Hexagonal YPdP from first principles

YPdP was derived from YPtP (P-6m2) by replacing Pt by Pd.

r2SCAN: meta-GGA DFT (VASP), gave the structure
HSE06: hybrid DFT (VASP), relaxed for itself
PBEsol: plane-wave DFT (VASP), relaxed for itself
RPA@r2SCAN: random-phase approximation (VASP), at the r2SCAN geometry

Computing times, on virtual CPUs of a shared Intel Xeon server
Method | k-points | One run
r2SCAN (VASP) | 10×10×9 | 69 s on 1 CPU
PBEsol (VASP) | 10×10×9 | 30 s on 1 CPU
LAK (VASP) | 10×10×9 | 2.3 min on 1 CPU
HSE06 (VASP) | 8×8×8 | 5 min on 16 CPUs
RPA@r2SCAN (VASP) | n/a | 54 min on 8 CPUs
One run is the wall time to compute the 3-atom cell from scratch, at fixed geometry with those k-points, plus any analysis of its bands, orbitals and charges, which differs between methods. HSE06 (VASP) takes its exact exchange from every second k-point along each axis. The RPA's time for a cell covers about twenty starts of its program, on the primitive cell and several k-meshes, which count as one run.

The formation energy's elemental references include orthorhombic P. The RPA's numerical error is about 5 meV per atom in a crystal with a clear gap and 15 in one without, or at times three times that, so it doesn't resolve smaller differences. The Fermi velocity is from interpolated bands, which at times puts it 10 to 20% too low. HSE06 tends to make a metal's bands too wide and its moments too large, so a GGA is often nearer to measurement. The density of states is a broadened average over interpolated bands, and can be 20% or more from the value at the Fermi level itself.

Property | Method and value
Formation energy (eV/atom) | r2SCAN gives −1.389, HSE06 gives −1.472, PBEsol gives −1.319, RPA@r2SCAN gives −1.345
Volume per atom (Å³) | r2SCAN gives 18.91, HSE06 gives 18.72, PBEsol gives 18.36
Bulk modulus (GPa) | r2SCAN gives 124, PBEsol gives 126
Density of states at E_F (states/eV per atom) | r2SCAN gives 0.37, HSE06 gives 0.24, PBEsol gives 0.40
Shear modulus (GPa) | r2SCAN gives 49, PBEsol gives 51
Debye temperature from elasticity (K) | r2SCAN gives 340, PBEsol gives 347
Highest phonon at Γ (cm⁻¹) | PBEsol gives 328
Mean Fermi velocity (10⁵ m/s) | r2SCAN gives 4.8, HSE06 gives 6.5, PBEsol gives 4.8

It has no band gap in r2SCAN, and the states at the Fermi level are mainly Y d, Pd d and Pd p. It has none in HSE06 either.

At 0 K, PBEsol finds no imaginary vibration at the zone centre.

Hexagonal, P-6m2 (No. 187), with a = 4.120 Å, c = 3.859 Å
P 1f (2/3, 1/3, 1/2)
Y 1a (0, 0, 0)
Pd 1d (1/3, 2/3, 1/2)